Relaxed structures from a DFT study of interstitial Zn in GeSe (Pnma)

They can include metastable forms and reference structures, such as a clean host or a free molecule. Learned potentials proposed many of the starting structures, and made any amorphous part.

A periodic cell (Ge24Se24Zn, charge +2), relaxed in r2SCAN+rVV10:
49
Lattice="0 -3.7969 -9.0978 0 -11.3908 0 -10.9665 0 -4.5489" pbc="T T T"
Ge -9.896 -14.239 -13.016
Ge -9.739 -6.622 -13.047
Ge -10.098 -10.419 -12.892
Se -9.341 -12.347 -11.401
Se -9.28 -4.698 -11.388
Se -9.36 -8.507 -11.347
Ge -6.823 -8.517 -10.872
Ge -6.738 -4.676 -10.841
Ge -6.04 -12.299 -10.07
Se -7.131 -6.611 -9.213
Se -3.705 -8.622 -9.104
Se -3.778 -4.808 -9.092
Se -3.826 -12.394 -9.032
Se -7.061 -10.293 -8.974
Se -7.031 -2.885 -8.975
Ge -9.611 -10.565 -8.758
Ge -9.664 -6.477 -8.812
Ge -9.62 -2.778 -8.654
Ge -4.164 -10.433 -7.374
Ge -4.153 -6.732 -7.449
Ge -4.195 -2.977 -7.382
Se -9.491 -8.508 -7.148
Se -9.306 -4.702 -7.004
Se -9.34 -12.311 -6.931
Se -1.721 -2.865 -6.757
Se -1.703 -10.513 -6.74
Se -1.711 -6.667 -6.742
Ge -7.058 -8.442 -6.418
Ge -6.879 -12.332 -6.3
Ge -6.826 -4.629 -6.306
Ge -1.405 -8.56 -5.079
Ge -1.434 -4.77 -5.058
Ge -1.418 -12.396 -5.016
Se -7.416 -10.341 -4.722
Se -7.569 -6.588 -4.726
Se -7.261 -2.799 -4.605
Se -3.895 -12.39 -4.479
Se -3.878 -8.587 -4.485
Se -3.916 -4.819 -4.464
Zn -7.002 -8.386 -3.177
Ge -4.095 -10.495 -2.8
Ge -4.052 -6.688 -2.776
Ge -4.195 -2.908 -2.784
Se -1.606 -10.537 -2.331
Se -1.538 -6.619 -2.342
Se -1.68 -2.876 -2.262
Ge -0.652 -8.572 -0.987
Ge -1.227 -4.756 -0.603
Ge -1.301 -0.985 -0.576

A periodic cell (Ge48Se48Zn), relaxed in r2SCAN+rVV10:
97
Lattice="-10.9665 0 9.0978 10.9665 0 9.0978 0 11.3908 9.0978" pbc="T T T"
Se -1.584 0.96 2.282
Ge -1.41 2.823 4.042
Se 3.891 0.932 4.539
Ge 1.383 0.938 5.093
Ge 1.379 4.73 5.104
Zn -5.296 1.738 5.92
Se 1.649 2.826 6.805
Se -1.587 4.678 6.83
Se 1.665 6.641 6.785
Se -1.654 0.815 6.859
Ge 4.164 2.827 7.348
Ge -1.392 2.76 8.529
Ge -1.342 6.579 8.561
Se 3.896 4.744 9.034
Se -7.137 0.92 9.118
Se 3.888 0.925 9.053
Se 7.117 2.871 9.142
Se -3.829 6.576 9.097
Se -3.849 2.771 9.154
Ge 1.388 0.915 9.607
Ge 1.386 4.757 9.576
Ge 1.38 8.534 9.645
Ge -9.654 0.941 9.714
Ge 6.856 4.775 10.845
Ge -4.063 8.492 10.836
Ge 6.883 0.956 10.86
Ge -4.064 4.713 10.85
Ge -4.031 0.984 10.987
Se 1.625 2.851 11.279
Se -1.547 4.667 11.33
Se 1.668 6.627 11.318
Se -1.548 8.467 11.294
Se -9.317 2.847 11.386
Se 1.647 10.417 11.376
Se -1.535 0.946 11.488
Ge 4.108 2.904 11.793
Ge -6.798 2.834 11.947
Ge 4.168 6.641 11.91
Ge 4.157 10.428 11.937
Ge -6.749 6.609 11.95
Ge -1.348 6.572 13.032
Ge -1.386 10.373 13.022
Ge -1.288 2.864 13.13
Se -3.884 10.303 13.342
Se 3.8 0.957 13.474
Se 7.036 3.067 13.51
Se -3.804 6.548 13.541
Se 3.849 4.731 13.582
Se -7.081 8.527 13.618
Se 3.877 8.525 13.624
Se -3.794 2.829 13.702
Se -7.074 4.727 13.656
Se 7.168 6.722 13.719
Ge 1.287 0.935 14.215
Ge 1.351 4.752 14.171
Ge 1.362 8.525 14.178
Ge -4.079 4.79 15.312
Ge -4.069 0.969 15.418
Ge 6.897 4.808 15.355
Ge 6.901 8.572 15.442
Ge -4.081 8.692 15.395
Ge -4.008 11.25 15.774
Se 1.62 2.827 15.897
Se 1.646 6.625 15.883
Se 1.653 10.42 15.882
Se -1.578 0.961 16.003
Se -1.589 4.768 15.965
Se 9.39 8.539 16
Se -1.591 8.564 15.966
Ge -6.783 6.648 16.434
Ge 4.156 6.63 16.402
Ge 4.162 10.416 16.448
Ge -6.886 10.424 16.49
Ge 4.017 2.793 16.582
Ge -1.365 2.889 17.695
Ge -1.345 6.66 17.658
Ge -1.174 10.404 17.691
Ge 9.617 10.435 17.712
Se 3.906 4.713 18.136
Se 3.887 8.501 18.132
Se -3.819 6.703 18.249
Se -7.074 8.543 18.168
Se 7.121 10.438 18.252
Se -3.702 10.455 18.484
Ge 1.383 8.5 18.74
Ge 1.363 4.722 18.767
Ge -4.044 8.495 20.063
Se 1.698 6.612 20.444
Se 1.679 10.41 20.419
Se -1.586 4.757 20.525
Se -1.542 8.522 20.58
Ge 4.19 10.362 20.953
Ge -1.291 6.619 22.259
Ge -1.318 10.429 22.28
Se -3.814 10.453 22.823
Ge 1.375 8.509 23.264
Se 1.614 10.425 24.975

A periodic cell (Ge24Se24Zn), relaxed in r2SCAN+rVV10:
49
Lattice="0 -3.7969 -9.0978 0 -11.3908 0 -10.9665 0 -4.5489" pbc="T T T"
Ge -9.616 -14.433 -12.913
Se -9.412 -12.429 -11.356
Se -9.292 -8.494 -11.189
Se -9.156 -4.805 -11.242
Ge -6.9 -12.225 -10.926
Ge -6.816 -8.519 -10.788
Ge -6.676 -4.711 -10.748
Ge -1.431 -8.615 -9.631
Ge -1.291 -4.813 -9.582
Se -7.004 -2.714 -9.181
Se -7.142 -10.436 -9.133
Se -7.011 -6.654 -9.052
Se -3.844 -12.412 -8.997
Se -3.855 -8.629 -8.995
Se -3.776 -4.842 -9.006
Ge -9.498 -2.823 -8.87
Ge -9.502 -6.635 -8.67
Ge -9.617 -10.46 -8.556
Ge -4.15 -10.517 -7.281
Ge -4.123 -6.73 -7.305
Ge -4.107 -2.983 -7.315
Se -9.082 -4.673 -7.129
Se -9.322 -12.396 -6.952
Se -9.302 -8.511 -6.843
Se -1.661 -10.496 -6.736
Se -1.626 -6.71 -6.733
Se -1.622 -2.904 -6.735
Ge -6.889 -12.283 -6.267
Ge -6.61 -4.674 -6.32
Ge -6.85 -8.49 -6.198
Ge -1.291 -12.381 -5.057
Ge -1.338 -8.603 -5.053
Ge -1.298 -4.81 -5.05
Se -3.864 -8.627 -4.561
Se -7.167 -6.498 -4.635
Se -7.115 -2.829 -4.606
Se -3.785 -12.429 -4.506
Se -7.195 -10.434 -4.527
Ge -9.589 -5.541 -4.544
Se -3.804 -4.807 -4.54
Zn -10.335 -7.825 -4.428
Ge -9.566 -3.003 -4.017
Ge -4.236 -10.539 -2.874
Ge -4.289 -6.72 -2.901
Ge -4.17 -2.94 -2.83
Se -1.78 -6.689 -2.257
Se -1.722 -10.517 -2.207
Se -1.682 -2.909 -2.177
Ge -1.549 -8.598 -0.675

A periodic cell (Ge24Se24Zn, charge +1, atomic moments summing to 0.6 μB), relaxed in r2SCAN+rVV10:
49
Lattice="0 -3.7969 -9.0978 0 -11.3908 0 -10.9665 0 -4.5489" pbc="T T T"
Ge -9.604 -6.705 -13.023
Se -9.258 -12.259 -11.423
Se -9.214 -8.57 -11.388
Se -9.376 -4.975 -11.174
Ge -6.833 -4.683 -10.867
Ge -6.763 -12.259 -10.844
Ge -6.729 -8.512 -10.801
Ge -1.505 -4.793 -9.717
Ge -1.322 -12.386 -9.592
Ge -1.27 -8.613 -9.521
Se -7.078 -2.796 -9.17
Se -3.803 -12.399 -9.059
Se -7.066 -10.423 -9.123
Se -7.066 -6.609 -9.149
Se -3.886 -4.862 -9.073
Se -3.768 -8.632 -9.009
Ge -9.561 -6.597 -8.706
Ge -9.535 -10.419 -8.566
Ge -9.559 -2.815 -8.577
Zn -0.001 -3.824 -8.014
Ge -4.383 -2.94 -7.484
Ge -4.131 -10.538 -7.336
Ge -4.173 -6.778 -7.337
Se -9.267 -12.324 -6.875
Se -9.121 -8.519 -6.933
Se -9.278 -4.731 -6.94
Se -1.636 -10.508 -6.745
Se -1.694 -6.697 -6.69
Se -1.813 -2.946 -6.607
Ge -6.822 -4.686 -6.274
Ge -6.82 -12.319 -6.232
Ge -6.624 -8.501 -6.218
Ge -1.301 -8.609 -5.05
Ge -1.261 -12.361 -5.045
Ge -1.375 -4.854 -4.947
Se -7.084 -6.592 -4.599
Se -7.148 -2.83 -4.554
Se -3.752 -12.429 -4.488
Se -7.125 -10.434 -4.547
Ge -9.517 -9.76 -4.462
Se -3.781 -8.62 -4.45
Se -3.824 -4.842 -4.409
Ge -9.562 -6.592 -4.001
Ge -4.134 -10.544 -2.823
Ge -4.142 -2.925 -2.78
Ge -4.106 -6.762 -2.727
Se -1.63 -10.493 -2.217
Se -1.595 -6.705 -2.14
Se -1.614 -2.911 -2.145

A periodic cell (Ge48Se48Zn, charge +1, atomic moments summing to 0.6 μB), relaxed in r2SCAN+rVV10:
97
Lattice="-10.9665 0 9.0978 10.9665 0 9.0978 0 11.3908 9.0978" pbc="T T T"
Se -1.606 0.988 2.32
Ge -1.349 2.857 4.06
Se 3.887 0.928 4.496
Ge 1.39 0.908 5.07
Ge 1.387 4.633 5.149
Ge -4.139 0.962 6.273
Se -1.622 0.96 6.832
Se 1.657 2.74 6.81
Se -1.655 4.762 6.893
Se 1.544 6.395 6.975
Ge 4.175 2.85 7.374
Ge -1.356 2.836 8.559
Ge -1.439 6.579 8.709
Se 3.917 0.942 9.068
Se -7.077 1.002 9.102
Se -3.864 2.86 9.14
Se 7.129 2.872 9.119
Se 3.873 4.744 9.071
Se -3.922 6.643 9.187
Ge -9.587 0.99 9.644
Ge 1.41 0.999 9.563
Ge 1.335 4.731 9.622
Ge 1.364 8.565 9.592
Ge -4.145 0.953 10.818
Ge 6.848 0.987 10.837
Ge 6.803 4.77 10.786
Ge -4.145 4.724 10.886
Ge -4.121 8.58 10.871
Se 1.623 2.82 11.345
Se 1.585 6.66 11.305
Se 1.61 10.45 11.316
Se -1.629 0.939 11.405
Se -9.346 2.874 11.365
Se -1.624 4.74 11.419
Se -1.615 8.554 11.396
Ge 4.084 6.648 11.847
Ge -6.839 2.866 11.924
Ge 4.116 2.861 11.892
Ge -6.882 6.659 11.943
Ge 4.12 10.448 11.866
Ge -1.36 2.842 13.122
Ge -1.36 6.651 13.111
Ge -1.35 10.457 13.103
Se 3.892 0.972 13.624
Se 3.875 4.771 13.581
Se 3.867 8.547 13.567
Se -7.106 8.608 13.636
Se -3.872 2.844 13.68
Se 7.102 2.873 13.677
Se -7.09 4.752 13.653
Se -3.874 6.666 13.654
Se 7.032 6.653 13.666
Se -3.866 10.461 13.661
Ge 1.384 1.049 14.22
Ge 1.378 4.788 14.171
Ge 1.37 8.547 14.173
Ge -4.134 0.975 15.407
Ge 6.817 4.73 15.408
Ge -4.133 4.763 15.367
Ge -4.111 8.559 15.367
Ge 6.722 8.558 15.352
Se 1.641 2.944 15.916
Se -1.615 4.761 15.901
Se 1.636 6.665 15.882
Se -1.605 8.557 15.919
Se 1.636 10.422 15.889
Se -1.609 0.961 15.951
Se 9.234 8.534 16.121
Ge -6.882 6.658 16.434
Ge 4.14 10.441 16.449
Ge 4.143 2.902 16.493
Ge 4.143 6.642 16.46
Ge -6.824 10.513 16.477
Ge -1.327 2.883 17.62
Ge -1.353 6.652 17.614
Ge -1.363 10.451 17.627
Ge 9.648 10.527 17.73
Se -7.1 8.561 18.136
Se 3.879 4.785 18.202
Se -3.878 6.65 18.169
Se 3.908 8.543 18.157
Se -3.881 10.465 18.179
Se 7.136 10.47 18.243
Ge 1.411 8.533 18.674
Ge 1.367 4.778 18.761
Ge -4.207 8.558 19.846
Se 1.675 10.45 20.346
Se -1.677 8.571 20.445
Se -1.605 4.781 20.512
Se 1.601 6.685 20.457
Ge 4.217 10.491 21.002
Ge -1.564 6.689 22.05
Ge -1.415 10.457 22.194
Se -3.897 10.455 22.786
Ge 1.481 9.337 22.933
Zn 0.009 7.575 23.709
Se 1.623 10.589 25.103

A periodic cell (Ge24Se24Zn, charge +1, atomic moments summing to 0.6 μB), relaxed in r2SCAN+rVV10:
49
Lattice="0 -3.7969 -9.0978 0 -11.3908 0 -10.9665 0 -4.5489" pbc="T T T"
Se -9.141 -12.283 -11.512
Se -9.204 -8.594 -11.418
Se -9.33 -4.733 -11.435
Ge -6.607 -12.315 -10.779
Ge -6.663 -8.485 -10.806
Ge -6.831 -4.668 -10.838
Ge -10.403 -10.561 -10.081
Ge -1.269 -4.751 -9.569
Ge -1.325 -12.348 -9.526
Ge -1.28 -8.579 -9.534
Se -3.829 -12.408 -9.067
Se -6.903 -10.416 -9.144
Se -3.8 -8.548 -9.062
Se -7.09 -6.58 -9.149
Se -7.152 -2.79 -9.136
Se -3.745 -4.795 -9.015
Ge -9.528 -6.65 -8.521
Ge -9.614 -2.803 -8.457
Zn -9.083 -10.454 -8.034
Ge -4.49 -10.473 -7.5
Ge -4.17 -6.696 -7.359
Ge -4.185 -2.902 -7.362
Se -9.205 -4.729 -6.86
Se -9.207 -12.419 -6.669
Se -1.952 -10.445 -6.747
Se -9.142 -8.418 -6.748
Se -1.693 -6.646 -6.691
Se -1.692 -2.872 -6.707
Ge -6.654 -8.488 -6.183
Ge -6.703 -4.658 -6.226
Ge -6.713 -12.357 -6.088
Ge -1.507 -12.346 -5.108
Ge -1.455 -8.539 -5.047
Ge -1.292 -4.748 -5.001
Se -7.112 -10.393 -4.5
Se -6.953 -6.565 -4.546
Se -3.744 -4.772 -4.392
Se -7.106 -2.865 -4.438
Se -3.845 -12.387 -4.335
Se -3.825 -8.58 -4.347
Ge -9.429 -6.62 -4.183
Ge -9.639 -10.517 -4.091
Ge -9.628 -2.808 -4.034
Ge -4.067 -6.659 -2.698
Ge -4.057 -2.942 -2.654
Ge -4.072 -10.483 -2.623
Se -1.567 -10.454 -2.145
Se -1.587 -6.676 -2.134
Se -1.556 -2.869 -2.134

A periodic cell (Ge24Se24Zn, charge +1, atomic moments summing to 0.6 μB), relaxed in r2SCAN+rVV10:
49
Lattice="0 -3.7969 -9.0978 0 -11.3908 0 -10.9665 0 -4.5489" pbc="T T T"
Se -9.324 -12.294 -11.482
Se -9.378 -8.498 -11.522
Se -9.352 -4.708 -11.481
Ge -6.836 -12.279 -10.899
Ge -6.91 -4.691 -10.862
Ge -7.104 -8.472 -10.664
Se -7.198 -10.403 -9.155
Se -7.131 -2.79 -9.189
Se -3.753 -12.429 -9.069
Se -3.727 -8.594 -9.134
Se -7.286 -6.556 -9.12
Se -3.576 -4.824 -8.966
Ge -9.608 -2.817 -8.627
Ge -9.707 -10.41 -8.55
Ge -9.777 -6.608 -8.498
Ge -4.081 -10.563 -7.388
Ge -4.094 -2.88 -7.356
Ge -4.074 -6.734 -7.343
Se -9.267 -12.321 -6.929
Se -9.304 -8.518 -6.866
Se -9.315 -4.674 -6.894
Se -1.6 -10.468 -6.839
Se -1.621 -6.684 -6.734
Se -1.643 -2.922 -6.72
Ge -6.765 -12.265 -6.252
Ge -6.802 -8.473 -6.289
Ge -6.816 -4.682 -6.264
Ge -1.333 -12.356 -5.122
Ge -1.307 -8.602 -5.097
Ge -1.443 -4.788 -4.975
Se -3.83 -12.348 -4.685
Se -7.149 -10.381 -4.596
Se -3.806 -8.678 -4.647
Se -7.179 -6.596 -4.607
Se -7.137 -2.777 -4.591
Se -3.945 -4.936 -4.509
Ge -9.634 -10.396 -4.066
Ge -9.661 -6.657 -4.101
Ge -9.618 -2.769 -4.11
Ge -4.123 -10.554 -2.904
Ge -4.127 -6.922 -2.934
Se -1.618 -10.463 -2.269
Se -1.648 -6.718 -2.275
Zn -4.862 -4.231 -2.314
Se -1.623 -2.771 -2.283
Ge -4.041 -1.985 -2.331
Ge -1.253 -4.735 -0.666
Ge -1.276 -8.571 -0.576
Ge -1.024 -0.924 -0.618

A periodic cell (Ge48Se48Zn, charge +1, atomic moments summing to 0.6 μB), relaxed in r2SCAN+rVV10:
97
Lattice="-10.9665 0 9.0978 10.9665 0 9.0978 0 11.3908 9.0978" pbc="T T T"
Se -1.606 0.913 2.298
Ge -1.312 2.811 3.994
Se 3.842 0.932 4.527
Ge 1.328 0.951 5.085
Ge 1.328 4.73 5.105
Ge -4.132 0.847 6.284
Se 1.609 2.825 6.803
Se -1.611 4.7 6.799
Se 1.593 6.639 6.802
Se -1.634 0.889 6.869
Ge 4.116 2.83 7.355
Ge -1.364 2.822 8.543
Ge -1.349 6.661 8.461
Se -3.86 6.658 9.04
Se 3.845 0.914 9.061
Se -7.122 0.955 9.069
Se -3.879 2.822 9.084
Se 7.092 2.818 9.137
Se 3.844 4.725 9.06
Ge -9.627 0.947 9.644
Ge 1.331 0.93 9.638
Ge 1.341 4.727 9.614
Ge 1.343 8.533 9.634
Ge -4.135 0.939 10.824
Ge -4.165 4.715 10.765
Ge 6.855 0.983 10.892
Ge 6.806 4.712 10.853
Ge -4.118 8.514 10.852
Se -1.622 0.964 11.345
Se 1.609 2.835 11.326
Se -1.656 4.767 11.331
Se 1.598 6.625 11.327
Se 1.606 10.433 11.34
Se -9.356 2.832 11.369
Se -1.625 8.501 11.392
Ge 4.111 2.832 11.917
Ge -6.863 6.636 11.946
Ge 4.099 6.621 11.894
Ge 4.115 10.435 11.899
Ge -6.843 2.848 11.951
Ge -1.357 2.876 13.033
Ge -1.367 6.61 13.088
Ge -1.361 10.401 13.099
Se 3.83 0.942 13.63
Se 7.123 2.687 13.632
Se -3.859 2.913 13.61
Se 3.826 4.727 13.617
Se 7.013 6.432 13.594
Se -7.124 8.537 13.644
Se 3.841 8.53 13.597
Se -7.126 4.738 13.654
Se -3.872 6.629 13.672
Se -3.869 10.373 13.666
Ge 1.327 4.684 14.146
Ge 1.345 8.56 14.121
Ge 1.316 0.935 14.194
Ge -4.144 1.013 15.306
Ge 6.88 4.527 15.305
Ge -4.146 4.744 15.366
Ge -4.145 8.497 15.388
Zn 5.972 7.181 15.692
Ge 6.925 9.402 15.756
Se -1.632 0.979 15.931
Se 1.593 2.837 15.892
Se 1.52 6.634 15.852
Se 9.342 8.641 15.912
Se 1.58 10.42 15.866
Se -1.651 4.745 15.97
Se -1.649 8.51 15.977
Ge 4.099 2.827 16.436
Ge -6.862 6.636 16.465
Ge -6.849 10.436 16.475
Ge 4.05 10.422 16.468
Ge 3.824 6.635 16.647
Ge 9.738 10.502 17.634
Ge -1.381 2.853 17.659
Ge -1.417 6.625 17.694
Ge -1.389 10.401 17.683
Se 3.799 4.731 18.188
Se -7.126 8.534 18.172
Se 3.745 8.546 18.222
Se -3.89 10.407 18.249
Se -3.907 6.623 18.258
Se 7.175 10.44 18.319
Ge 1.257 4.736 18.813
Ge 1.221 8.534 18.838
Ge -4.153 8.523 19.97
Se -1.637 4.726 20.521
Se 1.58 6.628 20.51
Se -1.65 8.511 20.538
Se 1.583 10.449 20.483
Ge 4.097 10.432 21.039
Ge -1.362 10.47 22.169
Ge -1.431 6.619 22.27
Se -3.893 10.544 22.629
Ge 1.336 8.538 23.295
Se 1.608 10.438 24.999

A periodic cell (Ge24Se24Zn, charge +2), relaxed in r2SCAN+rVV10:
49
Lattice="0 -3.7969 -9.0978 0 -11.3908 0 -10.9665 0 -4.5489" pbc="T T T"
Ge -9.928 -10.434 -12.895
Se -9.245 -4.71 -11.455
Se -9.303 -12.341 -11.39
Se -9.292 -8.491 -11.403
Ge -6.806 -12.264 -10.822
Ge -6.816 -8.512 -10.802
Ge -6.791 -4.697 -10.803
Ge -1.333 -12.457 -9.533
Se -7.133 -2.792 -9.163
Se -7.161 -10.4 -9.122
Se -7.146 -6.611 -9.13
Se -3.816 -12.383 -8.968
Se -3.716 -8.623 -9.05
Se -3.777 -4.782 -9.047
Ge -9.648 -10.448 -8.602
Ge -9.637 -6.622 -8.635
Ge -9.632 -2.781 -8.638
Ge -3.806 -6.703 -7.562
Ge -4.08 -10.494 -7.285
Ge -4.168 -2.909 -7.297
Se -9.401 -4.696 -6.961
Se -9.325 -12.312 -6.91
Se -9.426 -8.531 -6.938
Se -1.467 -6.659 -6.803
Se -1.572 -10.505 -6.724
Se -1.68 -2.886 -6.709
Ge -6.998 -8.581 -6.444
Ge -6.963 -4.628 -6.396
Ge -6.842 -12.291 -6.293
Zn -4.975 -6.755 -5.46
Ge -1.088 -8.58 -5.115
Ge -1.207 -4.759 -5.081
Ge -1.329 -12.405 -4.991
Se -7.297 -6.604 -4.768
Se -7.162 -10.377 -4.643
Se -7.165 -2.815 -4.628
Se -3.851 -12.393 -4.518
Se -3.618 -8.548 -4.371
Se -3.691 -4.865 -4.352
Ge -9.614 -10.418 -4.028
Ge -9.619 -2.805 -4.036
Ge -4.283 -10.534 -2.84
Ge -4.214 -2.856 -2.794
Ge -3.95 -6.728 -2.555
Se -1.784 -10.467 -2.19
Se -1.696 -2.89 -2.235
Se -1.517 -6.711 -2.096
Ge -1.276 -0.983 -0.592
Ge -1.203 -4.733 -0.542

A periodic cell (Ge24Se24Zn, charge +2), relaxed in HSE06:
49
Lattice="0 -3.7969 -9.0978 0 -11.3908 0 -10.9665 0 -4.5489" pbc="T T T"
Ge -9.258 -14.199 -12.896
Se -9.316 -8.533 -11.548
Se -9.176 -12.271 -11.436
Se -9.275 -4.722 -11.425
Ge -6.827 -8.387 -10.951
Ge -6.676 -12.331 -10.803
Ge -6.797 -4.697 -10.723
Ge -1.343 -8.55 -9.628
Ge -1.515 -4.833 -9.494
Ge -1.52 -12.275 -9.447
Se -6.968 -10.348 -9.288
Se -7.288 -6.617 -9.16
Se -7.222 -2.798 -9.107
Se -3.948 -12.362 -8.968
Se -3.795 -8.568 -9.033
Se -3.954 -4.817 -8.969
Ge -9.405 -10.395 -8.857
Ge -9.728 -2.871 -8.59
Ge -9.78 -6.587 -8.539
Ge -4.167 -10.438 -7.337
Ge -4.121 -6.737 -7.312
Ge -4.158 -2.908 -7.276
Se -9.143 -12.235 -7.057
Se -9.066 -8.563 -7.05
Se -9.354 -4.709 -6.864
Se -1.686 -10.477 -6.796
Se -1.667 -2.868 -6.76
Se -1.635 -6.678 -6.739
Ge -6.672 -12.318 -6.282
Ge -6.835 -4.66 -6.347
Ge -6.524 -8.399 -6.219
Zn -10.412 -10.346 -5.943
Ge -1.371 -12.34 -5.087
Ge -1.338 -8.599 -5.107
Ge -1.311 -4.757 -5.088
Se -3.842 -12.43 -4.561
Se -6.906 -10.405 -4.56
Se -7.08 -6.54 -4.604
Se -7.183 -2.795 -4.648
Se -3.836 -8.567 -4.523
Se -3.76 -4.798 -4.51
Ge -9.56 -6.638 -4.144
Ge -9.666 -2.827 -4.099
Ge -4.445 -10.524 -3.005
Ge -4.132 -6.683 -2.827
Ge -4.143 -2.924 -2.836
Se -1.69 -6.707 -2.154
Se -1.693 -2.841 -2.185
Se -1.794 -10.459 -2.017

A periodic cell (Ge24Se24Zn, charge +1, net moment 1 μB), relaxed in HSE06:
49
Lattice="0 -3.7969 -9.0978 0 -11.3908 0 -10.9665 0 -4.5489" pbc="T T T"
Se -9.356 -12.163 -11.559
Se -9.273 -8.375 -11.553
Se -9.323 -4.598 -11.551
Ge -4.97 -12.034 -11.112
Ge -6.842 -8.377 -10.827
Ge -6.896 -4.539 -10.835
Ge -7.284 -12.184 -10.399
Ge -1.331 -8.514 -9.618
Ge -1.412 -4.737 -9.622
Se -7.221 -6.465 -9.198
Se -3.804 -8.566 -9.082
Se -3.882 -4.759 -9.143
Se -3.745 -12.325 -9
Se -7.421 -10.208 -9.032
Se -7.435 -2.751 -9.013
Ge -9.713 -6.494 -8.536
Ge -9.899 -10.271 -8.412
Ge -9.952 -2.752 -8.341
Ge -4.121 -6.672 -7.431
Ge -4.166 -2.954 -7.389
Ge -4.057 -10.339 -7.295
Se -1.529 -10.523 -6.988
Se -1.602 -6.598 -6.937
Se -1.644 -2.87 -6.946
Se -9.389 -12.186 -6.776
Se -9.338 -8.361 -6.84
Se -9.304 -4.661 -6.789
Ge -6.83 -12.158 -6.338
Ge -6.808 -8.356 -6.326
Ge -6.768 -4.574 -6.287
Ge -1.097 -8.577 -5.38
Ge -1.289 -12.383 -5.255
Ge -1.319 -4.715 -5.245
Se -3.548 -8.669 -4.87
Se -3.751 -12.443 -4.74
Se -3.802 -4.69 -4.674
Se -7.082 -10.264 -4.643
Se -7.044 -6.498 -4.597
Se -7.085 -2.663 -4.631
Ge -9.555 -10.345 -4.156
Ge -9.521 -6.414 -4.188
Ge -9.573 -2.688 -4.162
Zn -3.648 -6.661 -3.309
Ge -4.044 -10.412 -3.102
Ge -4.124 -2.853 -2.983
Se -1.689 -10.445 -2.267
Se -1.472 -6.62 -2.201
Se -1.677 -2.848 -2.229
Ge -1.227 -8.541 -0.614

A periodic cell (Ge24Se24Zn), relaxed in HSE06:
49
Lattice="0 -3.7969 -9.0978 0 -11.3908 0 -10.9665 0 -4.5489" pbc="T T T"
Ge -9.9 -14.158 -13
Se -9.186 -8.479 -11.473
Se -9.301 -12.223 -11.42
Se -9.367 -4.697 -11.436
Ge -6.676 -8.427 -10.918
Ge -6.901 -4.642 -10.871
Ge -6.92 -12.281 -10.748
Se -7.055 -10.361 -9.209
Se -7.066 -6.542 -9.213
Se -7.181 -2.776 -9.139
Se -3.772 -12.404 -9.021
Se -3.757 -8.548 -8.998
Se -3.496 -4.812 -8.842
Ge -9.571 -10.365 -8.677
Ge -9.559 -6.552 -8.676
Ge -9.666 -2.776 -8.582
Ge -4.022 -10.49 -7.348
Ge -3.905 -2.9 -7.272
Ge -3.966 -6.713 -7.145
Se -9.277 -12.236 -6.964
Se -9.276 -8.444 -7.008
Se -9.252 -4.686 -6.947
Se -1.554 -10.46 -6.774
Se -1.415 -2.872 -6.768
Se -1.468 -6.773 -6.728
Ge -6.828 -8.385 -6.397
Ge -6.793 -12.24 -6.325
Ge -6.779 -4.599 -6.293
Ge -1.3 -12.349 -5.079
Ge -1.238 -4.823 -5.077
Ge -1.34 -8.643 -5.008
Se -3.776 -12.469 -4.818
Se -7.324 -10.3 -4.763
Se -3.876 -8.425 -4.75
Se -7.126 -6.541 -4.652
Se -3.706 -4.751 -4.72
Se -7.17 -2.711 -4.609
Ge -9.59 -6.542 -4.064
Ge -9.645 -2.811 -4.04
Zn -5.364 -9.689 -3.284
Ge -4.119 -6.56 -3.058
Ge -4.055 -2.725 -2.834
Ge -4.047 -11.537 -2.409
Se -1.695 -6.661 -2.307
Se -1.721 -10.54 -2.236
Se -1.608 -2.842 -2.237
Ge -1.393 -8.567 -0.632
Ge -1.349 -4.779 -0.581
Ge -1.109 -0.951 -0.581

A periodic cell (Ge24Se24Zn, charge +2), relaxed in DD-RSH-CAM:
49
Lattice="0 -3.7969 -9.0978 0 -11.3908 0 -10.9665 0 -4.5489" pbc="T T T"
Ge -9.256 -14.2 -12.868
Se -9.317 -8.534 -11.546
Se -9.171 -12.258 -11.422
Se -9.275 -4.737 -11.413
Ge -6.818 -8.387 -10.953
Ge -6.663 -12.328 -10.803
Ge -6.786 -4.699 -10.723
Ge -1.331 -8.549 -9.627
Ge -1.517 -4.833 -9.497
Ge -1.524 -12.274 -9.447
Se -6.964 -10.347 -9.284
Se -7.285 -6.618 -9.157
Se -7.219 -2.799 -9.107
Se -3.956 -12.364 -8.967
Se -3.793 -8.567 -9.037
Se -3.961 -4.816 -8.971
Ge -9.408 -10.393 -8.861
Ge -9.738 -2.876 -8.597
Ge -9.79 -6.584 -8.543
Ge -4.176 -10.438 -7.336
Ge -4.127 -6.737 -7.311
Ge -4.169 -2.91 -7.271
Se -9.135 -12.245 -7.064
Se -9.058 -8.552 -7.056
Se -9.356 -4.709 -6.86
Se -1.686 -10.478 -6.799
Se -1.666 -2.868 -6.765
Se -1.631 -6.677 -6.742
Ge -6.658 -12.318 -6.284
Ge -6.828 -4.659 -6.347
Ge -6.508 -8.397 -6.222
Zn -10.417 -10.346 -5.945
Ge -1.36 -12.341 -5.086
Ge -1.324 -8.598 -5.108
Ge -1.3 -4.756 -5.088
Se -3.84 -12.429 -4.563
Se -6.906 -10.403 -4.56
Se -7.08 -6.541 -4.601
Se -7.185 -2.794 -4.645
Se -3.833 -8.57 -4.525
Se -3.758 -4.798 -4.512
Ge -9.569 -6.639 -4.146
Ge -9.678 -2.829 -4.102
Ge -4.467 -10.526 -3.002
Ge -4.141 -6.686 -2.828
Ge -4.153 -2.923 -2.835
Se -1.689 -6.705 -2.158
Se -1.692 -2.842 -2.19
Se -1.819 -10.457 -2.025
